Trigonal K3YNb2O8 from first principles

K3YNb2O8 was derived from K3LuV2O8 (P-3m1) by replacing V by Nb, then replacing Lu by Y.

How was it computed?
Structure relaxed by r2SCAN in our DFT code. Also run on that structure: the hybrid HSE06 (VASP). Relaxed separately: PBEsol (our DFT code).

Computing times, on virtual CPUs of a shared AMD EPYC server
Method | k-points | One run
r2SCAN (our DFT code) | 5×5×4 | 36 s on 1 CPU
PBEsol (our DFT code) | 5×5×4 | 22 s on 1 CPU
r2SCAN+D3(BJ)-ATM (our DFT code) | 5×5×4 | 21 s on 1 CPU
SCAN+rVV10 (VASP) | 5×5×4 | not given
HSE06 (VASP) | 3×3×2 | not given
B3LYP+SOC (our DFT code) | 3×3×2 | 2.6 min on 4 CPUs
HSE06+BSE (VASP) | 4×4×3 | not given
One run is the wall time to compute the 14-atom cell from scratch, at fixed geometry with those k-points, plus any analysis of its bands, orbitals and charges, which differs between methods. The time of a method with +BSE in its name includes its semilocal bands and screening, but not the run whose gap it borrows.

Where are the atoms?
The crystal is trigonal (P-3m1). Its primitive cell in POSCAR format:
K3YNb2O8
1.0
6.0999 0 0
-3.05 5.2827 0
0 0 7.6063
O K Nb Y
8 3 2 1
Direct
0.3333 0.6667 0.0089
0.6667 0.3333 0.9911
0.1696 0.8304 0.6798
0.8304 0.1696 0.3202
0.1696 0.3393 0.6798
0.8304 0.6607 0.3202
0.6607 0.8304 0.6798
0.3393 0.1696 0.3202
0 0 0
0.3333 0.6667 0.3355
0.6667 0.3333 0.6645
0.3333 0.6667 0.7734
0.6667 0.3333 0.2266
0 0 0.5

What is known of its stability?
At 0 K, r2SCAN finds it unstable, with imaginary vibration at the zone centre (down to 27i cm⁻¹).

What does the calculation predict?
Property | Method and value
Band gap (eV) | r2SCAN gives 4.88, HSE06 gives 5.95, PBEsol gives 4.34
Formation energy (eV/atom) | r2SCAN gives −2.842, PBEsol gives −2.650
Volume per atom (Å³) | r2SCAN gives 17.51, PBEsol gives 17.37
Bulk modulus (GPa) | PBEsol gives 42

In r2SCAN the gap is indirect; the valence edge is mainly O p; the conduction edge is mainly Nb d and Y d. The machine-learned potential MACE-MPA-0 disagrees on the volume per atom, giving 18.78 Å³. Excitons were added by the Bethe-Salpeter equation (HSE06+BSE, in VASP), on PBEsol bands moved rigidly to the gap of HSE06. In tests, such excitons' binding energies lay up to 35% above those of published calculations. The ions are held still. In a polar crystal their screening weakens the real binding, at times severalfold if it is well under 1 eV. The equation's k-mesh and limited bands can put its refractive index 5% off, or 10% near the absorption edge. HSE06's gap is often 1 to 3 eV too narrow in a wide-gap crystal, and about 1 eV in a thin film, which puts the excitons too low by as much, and an index up to 15% too high. In HSE06+BSE, the lowest direct exciton's binding energy is 1.70 eV, the lowest bright exciton's energy is 4.37 eV and the mean refractive index at 589 nm is 1.88. The binding energy counts from the smallest direct gap, and that exciton is dark or weak.